Relaxed structures: InAlSb2

One point defect at a time was put into InAlSb2: In vacancy (site 1 of 3); Al-on-In antisite (site 1 of 3); Al-on-Sb antisite (site 6 of 6). The perfect cell has 36 atoms. Its lattice was held, and the atoms relaxed.

A neutral In vacancy (site 1 of 3) in InAlSb2 (P3m1), 36-atom cell, spin-polarized, relaxed in PBEsol (VASP):
{"group": "P31m", "cell": {"a": 7.772, "c": 21.942}, "sites": [["Al", "3c", 0, 0.3284, 0.1694], ["Al", "3c", 0, 0.3334, 0.6662], ["Al", "3c", 0, 0.6648, 0.0061], ["In", "1a", 0, 0, 0.8381], ["In", "2b", "1/3", "2/3", 0.3202], ["In", "2b", "1/3", "2/3", 0.8371], ["In", "3c", 0, 0.6818, 0.497], ["Sb", "1a", 0, 0, 0.4345], ["Sb", "1a", 0, 0, 0.9683], ["Sb", "2b", "1/3", "2/3", 0.4523], ["Sb", "2b", "1/3", "2/3", 0.9666], ["Sb", "3c", 0, 0.2692, 0.2914], ["Sb", "3c", 0, 0.333, 0.7891], ["Sb", "3c", 0, 0.6632, 0.1291], ["Sb", "3c", 0, 0.6679, 0.6277]]}

A neutral Al-on-In antisite (site 1 of 3) in InAlSb2 (P3m1), 36-atom cell, relaxed in PBEsol (VASP):
{"group": "P31m", "cell": {"a": 7.772, "c": 21.942}, "sites": [["Al", "1a", 0, 0, 0.3282], ["Al", "3c", 0, 0.3313, 0.1633], ["Al", "3c", 0, 0.3338, 0.6678], ["Al", "3c", 0, 0.6661, 0.0029], ["In", "1a", 0, 0, 0.8364], ["In", "2b", "1/3", "2/3", 0.3287], ["In", "2b", "1/3", "2/3", 0.8363], ["In", "3c", 0, 0.6701, 0.5014], ["Sb", "1a", 0, 0, 0.4506], ["Sb", "1a", 0, 0, 0.9654], ["Sb", "2b", "1/3", "2/3", 0.4566], ["Sb", "2b", "1/3", "2/3", 0.965], ["Sb", "3c", 0, 0.3207, 0.2851], ["Sb", "3c", 0, 0.3335, 0.7894], ["Sb", "3c", 0, 0.6652, 0.1252], ["Sb", "3c", 0, 0.6677, 0.6303]]}

A neutral Al-on-Sb antisite (site 6 of 6) in InAlSb2 (P3m1), 36-atom cell, relaxed in PBEsol (VASP):
{"group": "P31m", "cell": {"a": 7.772, "c": 21.942}, "sites": [["Al", "1a", 0, 0, 0.9704], ["Al", "3c", 0, 0.3318, 0.6705], ["Al", "3c", 0, 0.3321, 0.1587], ["Al", "3c", 0, 0.6753, 0.997], ["In", "1a", 0, 0, 0.3283], ["In", "1a", 0, 0, 0.8467], ["In", "2b", "1/3", "2/3", 0.3277], ["In", "2b", "1/3", "2/3", 0.8377], ["In", "3c", 0, 0.666, 0.5035], ["Sb", "1a", 0, 0, 0.457], ["Sb", "2b", "1/3", "2/3", 0.4564], ["Sb", "2b", "1/3", "2/3", 0.9662], ["Sb", "3c", 0, 0.3281, 0.7922], ["Sb", "3c", 0, 0.3331, 0.2812], ["Sb", "3c", 0, 0.666, 0.6327], ["Sb", "3c", 0, 0.6661, 0.1213]]}
